Computed properties of W6CoMn2Ni3 (P4mm)

W6CoMn2Ni3 was modelled from Fe6CoPt2Ni3 (P4mm; itself made from NiFe by substitution) by replacing Pt by Mn, then replacing Fe by W.

How was it computed?
The geometry is from PBEsol (VASP, 500 eV cutoff) under symmetry constraints. Single-point runs followed with r2SCAN (VASP). Values from the machine-learned potential PET-OMat-S follow a separate relaxation.

Computing times, on virtual CPUs of a shared Intel Xeon server
Method | k-points | One run
PBEsol (VASP) | 13×13×2 | not given
r2SCAN (VASP) | 13×13×2 | not given
MGGAC (VASP) | 13×13×2 | not given
PET-OMat-S | n/a | under 1 s on 1 CPU
PBEsol+DMFT (w2dynamics) | 14×14×2 | 23 min on 16 CPUs
One run is the wall time to compute the 12-atom cell from scratch, at fixed geometry with those k-points, plus any analysis of its bands, orbitals and charges, which differs between methods. DMFT's k-points and times are for primitive cells, which can have fewer atoms, and one run covers its bands and all the iterations of its loop.

The formation energy's elemental references include antiferromagnetic fcc Mn. Optical values are for the mean permittivity over polarisations, from direct transitions, broadened by 0.1 eV or more, and lack excitons, local fields and phonons. They have a k-mesh of their own (18×18×4), which can leave them a few per cent off. Free electrons have Gaussian fillings of 0.2 eV here, and an assumed damping of 0.1 eV. In tests on known metals, the reflectance of orange or red light was typically 5 points off, but up to 30 in coloured ones such as copper and gold. The spins were started parallel, and another order may lie lower.

What does the calculation predict?
Property | PBEsol | PET-OMat-S | r2SCAN
Formation energy (eV/atom) | 0.106 | 0.108 | n/a
Spin moment per atom (μB) | 0.27 | n/a | 0.38
Volume per atom (Å³) | 13.14 | 13.60 | n/a
Reflectance at 589 nm (%) | 62.6 | n/a | n/a

It has no band gap in PBEsol, and the states at the Fermi level are mainly W d, Ni d and Mn d. In Quantum ESPRESSO, PBEsol converged to another spin state. MGGAC in the program VASP disagrees on the spin moment per atom, giving 0.55 μB. Dynamical mean-field theory (PBEsol+DMFT in w2dynamics; U = 7.3 eV and J = 0.88 eV on Co d; U = 6 eV and J = 0.76 eV on Mn d; U = 8.5 eV and J = 0.93 eV on Ni d) describes the paramagnet at 600 K. Such results depend on U and J. The paramagnet is a metal whose quasiparticles are damped, so its mass enhancement is rough. It has a mass enhancement of 2.1 and unscreened d moments of up to 1.6 μB.

What is known of its stability?
At 0 K, PET-OMat-S finds almost no stiffness against one strain. In PBEsol it is unstable against its elements.

Where are the atoms?
The crystal is tetragonal (P4mm). Its primitive cell in POSCAR format:
W6CoMn2Ni3
1.0
2.6372 0 0
0 2.6372 0
0 0 22.6726
W Co Ni Mn
6 1 3 2
Direct
0 0 0.0049
0 0 0.1651
0 0 0.3293
0 0 0.4945
0 0 0.6667
0 0 0.8394
0.5 0.5 0.0852
0.5 0.5 0.2473
0.5 0.5 0.4115
0.5 0.5 0.9224
0.5 0.5 0.5801
0.5 0.5 0.7535